Relaxed structures: Mg3Pt2In2

In Mg3Pt2In2, every In atom was replaced by Cd or Sn. Each began in the structure of Mg3Pt2In2, and the atoms and the lattice relaxed within its symmetry.

Mg3Pt2In2 (R-3m), relaxed in optPBE-vdW (VASP):
{"group": "R-3m", "cell": {"a": 4.684, "c": 21.854}, "sites": [["In", "6c", 0, 0, 0.3974], ["Mg", "3a", 0, 0, 0], ["Mg", "6c", 0, 0, 0.1348], ["Pt", "6c", 0, 0, 0.2575]]}

Mg3Pt2Cd2 (R-3m), relaxed in PBEsol (our DFT code):
{"group": "R-3m", "cell": {"a": 4.613, "c": 21.349}, "sites": [["Cd", "6c", 0, 0, 0.3954], ["Mg", "3a", 0, 0, 0], ["Mg", "6c", 0, 0, 0.134], ["Pt", "6c", 0, 0, 0.2581]]}

Mg3Pt2Cd2 (R-3m), relaxed in optPBE-vdW (VASP):
{"group": "R-3m", "cell": {"a": 4.683, "c": 21.79}, "sites": [["Cd", "6c", 0, 0, 0.3941], ["Mg", "3a", 0, 0, 0], ["Mg", "6c", 0, 0, 0.1335], ["Pt", "6c", 0, 0, 0.2552]]}

Mg3Pt2Cd2 (R-3m), relaxed in HSE06 (our DFT code):
{"group": "R-3m", "cell": {"a": 4.655, "c": 21.413}, "sites": [["Cd", "6c", 0, 0, 0.3962], ["Mg", "3a", 0, 0, 0], ["Mg", "6c", 0, 0, 0.1346], ["Pt", "6c", 0, 0, 0.258]]}

Mg3Pt2Sn2 (R-3m), unstable to distortion according to a learned potential, relaxed in PBEsol (our DFT code):
{"group": "R-3m", "cell": {"a": 4.608, "c": 21.812}, "sites": [["Mg", "3a", 0, 0, 0], ["Mg", "6c", 0, 0, 0.1349], ["Pt", "6c", 0, 0, 0.2591], ["Sn", "6c", 0, 0, 0.3973]]}

Mg3Pt2Sn2 (R-3m), unstable to distortion according to a learned potential, relaxed in optPBE-vdW (VASP):
{"group": "R-3m", "cell": {"a": 4.653, "c": 22.524}, "sites": [["Mg", "3a", 0, 0, 0], ["Mg", "6c", 0, 0, 0.1348], ["Pt", "6c", 0, 0, 0.2551], ["Sn", "6c", 0, 0, 0.3981]]}

Mg3Pt2Sn2 (R-3m), unstable to distortion according to a learned potential, relaxed in HSE06 (our DFT code):
{"group": "R-3m", "cell": {"a": 4.63, "c": 21.623}, "sites": [["Mg", "3a", 0, 0, 0], ["Mg", "6c", 0, 0, 0.1349], ["Pt", "6c", 0, 0, 0.2598], ["Sn", "6c", 0, 0, 0.399]]}

Mg3Pt2Cd2 (R-3m), held on the lattice of Mg3Pt2In2, relaxed in r2SCAN (our DFT code):
{"group": "R-3m", "cell": {"a": 4.632, "c": 21.66}, "sites": [["Cd", "6c", 0, 0, 0.3937], ["Mg", "3a", 0, 0, 0], ["Mg", "6c", 0, 0, 0.1337], ["Pt", "6c", 0, 0, 0.2563]]}

Mg3Pt2Cd2 (R-3m), held on the lattice of Mg3Pt2In2, relaxed in PBEsol (our DFT code):
{"group": "R-3m", "cell": {"a": 4.618, "c": 21.522}, "sites": [["Cd", "6c", 0, 0, 0.3945], ["Mg", "3a", 0, 0, 0], ["Mg", "6c", 0, 0, 0.1339], ["Pt", "6c", 0, 0, 0.2576]]}

Mg3Pt2Cd2 (R-3m), held on the lattice of Mg3Pt2In2, relaxed in optPBE-vdW (VASP):
{"group": "R-3m", "cell": {"a": 4.684, "c": 21.857}, "sites": [["Cd", "6c", 0, 0, 0.3939], ["Mg", "3a", 0, 0, 0], ["Mg", "6c", 0, 0, 0.1335], ["Pt", "6c", 0, 0, 0.255]]}

Mg3Pt2Cd2 (R-3m), held on the lattice of Mg3Pt2In2, relaxed in HSE06 (our DFT code):
{"group": "R-3m", "cell": {"a": 4.648, "c": 21.497}, "sites": [["Cd", "6c", 0, 0, 0.3957], ["Mg", "3a", 0, 0, 0], ["Mg", "6c", 0, 0, 0.1345], ["Pt", "6c", 0, 0, 0.2577]]}
